Computed properties of PdPtAu2Cu2In2 (C222)

This crystal was modelled from PtAuCuIn (I-4m2) by replacing 50% of the Pt by Pd in an ordered pattern.

Method
PBEsol: plane-wave DFT, gave the structure
HSE06: hybrid DFT, relaxed for itself
PET-MAD-S 1.6: machine-learned potential, relaxed for itself
r2SCAN: meta-GGA DFT, relaxed for itself

Computing times, on virtual CPUs of a shared Intel Xeon server
Method | k-points | One run
PBEsol | 8×8×6 | 4.1 min on 1 CPU
r2SCAN | 8×8×6 | 2.9 min on 2 CPUs
HSE06 | 7×7×5 | 3.1 min on 8 CPUs
HISS | 7×7×5 | 4.5 min on 6 CPUs
PET-MAD-S 1.6 | n/a | 1 s on 1 CPU
One run is the wall time to compute the 8-atom cell from scratch, at fixed geometry with those k-points, plus any analysis of its bands, orbitals and charges, which differs between methods.

HSE06 tends to make a metal's bands too wide and its moments too large, so a GGA is often nearer to measurement. The density of states is a broadened average over interpolated bands, and can be 20% or more from the value at the Fermi level itself.

Structure
The crystal is orthorhombic (C222). Its primitive cell in extended XYZ format, in Å:
8
Lattice="-1.9886 1.9886 -3.9672 1.9886 -1.9886 -3.9672 -3.9818 -3.9818 0" pbc="T T T"
Cu -3.974 -1.986 -1.984
Cu -0.007 -1.996 -1.984
In -1.999 -3.988 -1.984
In -1.982 0.006 -1.984
Pd 0 0 0
Pt -1.991 -1.991 -3.967
Au 0 0 -3.967
Au -1.991 -1.991 0

Stability
At 0 K, PBEsol finds no imaginary vibration at the zone centre.

Properties
Property | PBEsol | HSE06 | PET-MAD-S 1.6 | r2SCAN
Formation energy (eV/atom) | −0.244 | −0.349 | −0.266 | −0.266
Volume per atom (Å³) | 15.71 | 16.17 | 16.04 | 16.03
Bulk modulus (GPa) | 163 | n/a | 128 | 153
Density of states within 0.4 eV of E_F (states/eV per atom) | 0.33 | 0.28 | n/a | 0.33
Shear modulus (GPa) | 35 | n/a | 30 | 29
Debye temperature from elasticity (K) | 213 | n/a | 197 | 197

It has no band gap in PBEsol. It has none in HSE06 or HISS either.